Relaxed structures: HgBe3S4

In HgBe3S4 at 4.5 GPa, every Be atom was replaced by Mg, Cu or Cd. Each began in the structure of HgBe3S4, and the atoms and the lattice relaxed at 4.5 GPa within its symmetry.

HgCu3S4 (Pm), at 4.5 GPa, relaxed in PBEsol (VASP):
{"group": "Pm", "cell": {"a": 6.271, "b": 3.596, "c": 6.279, "beta": 90.49}, "sites": [["Cu", "1a", 0.503, 0, 0.8223], ["Cu", "1b", 0.4968, 0.5, 0.3492], ["Cu", "1b", 0.992, 0.5, 0.6749], ["Hg", "1a", 0.9736, 0, 0.1502], ["S", "1a", 0.1517, 0, 0.802], ["S", "1a", 0.5881, 0, 0.1661], ["S", "1b", 0.1507, 0.5, 0.3647], ["S", "1b", 0.6441, 0.5, 0.6705]]}
